Relaxed structures: In3Al2As2Sb3

Films of In3Al2As2Sb3 with (100) faces were cut to different thicknesses. Each has the bulk's composition, and bare surfaces. Indices refer to the conventional cell of the ordered crystal (Imm2). On the tetragonal axes of the simpler crystal in which Al and In aren't told apart, (100) is of the type {100}. The in-plane lattice was held at the bulk's, and all atoms relaxed.

In3Al2As2Sb3 (Imm2), relaxed in PBE (VASP):
{"group": "Imm2", "cell": {"a": 4.443, "b": 4.446, "c": 31.304}, "sites": [["Al", "2b", 0, 0.5, 0.8044], ["Al", "2b", 0, 0.5, 0.9987], ["As", "2a", 0, 0, 0.5392], ["As", "2a", 0, 0, 0.9583], ["In", "2b", 0, 0.5, 0.1994], ["In", "2b", 0, 0.5, 0.4092], ["In", "2b", 0, 0.5, 0.5883], ["Sb", "2a", 0, 0, 0.144], ["Sb", "2a", 0, 0, 0.3532], ["Sb", "2a", 0, 0, 0.7555]]}

The (100) surface of In3Al2As2Sb3 (Imm2), 4.4 Å film, relaxed in PBE (VASP):
20
Lattice="31.3043 0 0 0 4.4457 0 0 0 15.2215" pbc="T T F"
Sb 20.62 0 6.049
Sb 26.654 0 5.972
Sb 8.28 0 6.063
As 1.676 0 6.411
As 14.403 0 6.573
In 27.939 2.223 7.126
Al 9.242 2.223 7.27
In 21.797 2.223 7.326
In 2.737 2.223 7.441
Al 15.348 2.223 7.428
In 18.389 0 7.781
Al 31 0 7.793
In 6.144 0 7.896
Al 24.894 0 7.952
In 12.287 0 8.096
As 30.055 2.223 8.649
As 17.328 2.223 8.81
Sb 4.968 2.223 9.173
Sb 11.002 2.223 9.249
Sb 23.933 2.223 9.159

The (100) surface of In3Al2As2Sb3 (Imm2), 6.7 Å film, relaxed in PBE (VASP):
30
Lattice="31.3043 0 0 0 4.4457 0 0 0 17.4431" pbc="T T F"
Sb 7.995 0 6.135
Sb 20.09 0 6.088
Sb 26.561 0 6.224
As 14.382 0 6.326
As 1.191 0 6.427
In 2.574 2.223 6.938
Al 9.284 2.223 6.931
In 21.629 2.223 6.859
Al 15.462 2.223 7.012
In 28.11 2.223 6.955
Al 0.172 0 8.722
In 6.659 0 8.722
In 13.109 0 8.722
In 18.85 0 8.722
Al 25.426 0 8.722
Sb 4.837 2.223 8.722
Sb 11.287 2.223 8.722
As 17.25 2.223 8.722
Sb 23.814 2.223 8.722
As 30.129 2.223 8.722
Al 15.462 2.223 10.431
In 2.574 2.223 10.505
Al 9.284 2.223 10.512
In 28.11 2.223 10.488
In 21.629 2.223 10.584
As 1.191 0 11.016
As 14.382 0 11.117
Sb 26.561 0 11.219
Sb 7.995 0 11.308
Sb 20.09 0 11.355

The (100) surface of In3Al2As2Sb3 (Imm2), 8.9 Å film, relaxed in PBE (VASP):
40
Lattice="31.3043 0 0 0 4.4457 0 0 0 19.6646" pbc="T T F"
Sb 8.045 0 5.998
Sb 20.045 0 6.111
Sb 26.641 0 6.177
As 1.13 0 6.388
As 14.409 0 6.388
In 2.47 2.223 6.989
Al 9.225 2.223 6.955
In 21.519 2.223 7.023
In 28.076 2.223 7.131
Al 15.399 2.223 7.211
In 6.524 0 8.447
Al 25.308 0 8.524
Al 0.095 0 8.637
In 12.897 0 8.605
In 18.705 0 8.654
Sb 4.76 2.223 8.65
Sb 11.128 2.223 8.829
Sb 23.755 2.223 8.772
As 30.104 2.223 8.819
As 17.156 2.223 8.934
As 1.504 0 10.731
As 14.452 0 10.845
Sb 26.78 0 10.836
Sb 8.103 0 10.893
Sb 20.412 0 11.014
In 3.053 2.223 11.01
Al 15.747 2.223 11.028
Al 9.656 2.223 11.141
In 28.549 2.223 11.06
In 22.176 2.223 11.218
In 12.424 0 12.534
Al 31.051 0 12.454
In 5.867 0 12.641
In 18.122 0 12.676
Al 24.878 0 12.71
As 16.782 2.223 13.277
As 30.061 2.223 13.276
Sb 10.989 2.223 13.487
Sb 4.393 2.223 13.553
Sb 23.697 2.223 13.667
